Relaxed structures: K3ZrTa2O9

One point defect at a time was put into K3ZrTa2O9: O vacancy (next to 2 Ta); Ta vacancy. The perfect cell has 30 atoms. Its lattice was held, and the atoms relaxed.

A neutral O vacancy (next to 2 Ta) in K3ZrTa2O9 (P-3m1), 30-atom cell, relaxed in r2SCAN:
{"group": "C2/m", "cell": {"a": 9.932, "b": 5.734, "c": 14.057, "beta": 90.0}, "sites": [["K", "2a", 0, 0, 0], ["K", "2c", 0, 0, 0.5], ["K", "4i", 0.1604, 0.5, 0.8271], ["K", "4i", 0.1718, 0.5, 0.3392], ["O", "2d", 0, 0.5, 0.5], ["O", "4e", 0.25, 0.25, 0], ["O", "4f", 0.25, 0.25, 0.5], ["O", "4i", 0.1679, 0, 0.8292], ["O", "4i", 0.1804, 0, 0.3315], ["O", "8j", 0.0787, 0.2564, 0.6627], ["O", "8j", 0.0789, 0.2624, 0.1527], ["Ta", "4i", 0.1623, 0.5, 0.5814], ["Ta", "4i", 0.1876, 0.5, 0.0938], ["Zr", "4i", 0.0101, 0, 0.2569]]}

A neutral O vacancy (next to 2 Ta) in K3ZrTa2O9 (P-3m1), 30-atom cell, relaxed in PBEsol:
{"group": "C2/m", "cell": {"a": 9.911, "b": 5.722, "c": 14.028, "beta": 90.0}, "sites": [["K", "2a", 0, 0, 0], ["K", "2c", 0, 0, 0.5], ["K", "4i", 0.1599, 0.5, 0.8266], ["K", "4i", 0.1719, 0.5, 0.3396], ["O", "2d", 0, 0.5, 0.5], ["O", "4e", 0.25, 0.25, 0], ["O", "4f", 0.25, 0.25, 0.5], ["O", "4i", 0.1686, 0, 0.8286], ["O", "4i", 0.1804, 0, 0.3309], ["O", "8j", 0.0776, 0.2616, 0.1524], ["O", "8j", 0.0784, 0.256, 0.6629], ["Ta", "4i", 0.1623, 0.5, 0.5816], ["Ta", "4i", 0.187, 0.5, 0.0935], ["Zr", "4i", 0.0102, 0, 0.2563]]}

A neutral Ta vacancy in K3ZrTa2O9 (P-3m1), 30-atom cell, relaxed in r2SCAN:
29
Lattice="5.7342 0 0 -2.8671 4.966 0 0 0 14.0572" pbc="T T T"
O -1.429 2.486 0.013
O 1.429 2.486 0.013
O 0 4.96 0.013
Ta 2.867 1.655 0.943
K 0 3.311 2.152
O 1.53 0.884 2.315
O 4.204 0.884 2.315
O 2.867 3.199 2.315
Zr 0 0 3.041
K 2.867 1.655 4.782
O 0 0.968 5.081
O -2.029 4.482 5.081
O 2.029 4.482 5.081
O 2.867 0.121 6.98
O 1.539 2.422 6.98
O 4.196 2.422 6.98
K 0 0 7.376
Ta 2.867 1.655 8.185
K 0 3.311 9.114
O 1.47 0.848 9.368
O 4.265 0.848 9.368
O 2.867 3.269 9.368
Zr 0 0 10.498
K 2.867 1.655 11.61
O 0 1.69 11.786
O -1.404 4.121 11.786
O 1.404 4.121 11.786
Ta 0 3.311 12.742
K 0 0 13.867

A neutral Ta vacancy in K3ZrTa2O9 (P-3m1), 30-atom cell, relaxed in PBEsol:
29
Lattice="5.7219 0 0 -2.861 4.9554 0 0 0 14.0277" pbc="T T T"
O -1.423 2.482 0.016
O 1.423 2.482 0.016
O 0 4.947 0.016
Ta 2.861 1.652 0.953
K 0 3.304 2.134
O 1.525 0.88 2.323
O 4.197 0.88 2.323
O 2.861 3.194 2.323
Zr 0 0 3.067
K 2.861 1.652 4.767
O 0 0.968 5.104
O -2.022 4.471 5.104
O 2.022 4.471 5.104
O 2.861 0.117 6.939
O 1.531 2.419 6.939
O 4.19 2.419 6.939
K 0 0 7.374
Ta 2.861 1.652 8.146
K 0 3.304 9.075
O 1.466 0.847 9.337
O 4.256 0.847 9.337
O 2.861 3.262 9.337
Zr 0 0 10.472
K 2.861 1.652 11.574
O 0 1.681 11.757
O -1.405 4.115 11.757
O 1.405 4.115 11.757
Ta 0 3.304 12.718
K 0 0 13.838
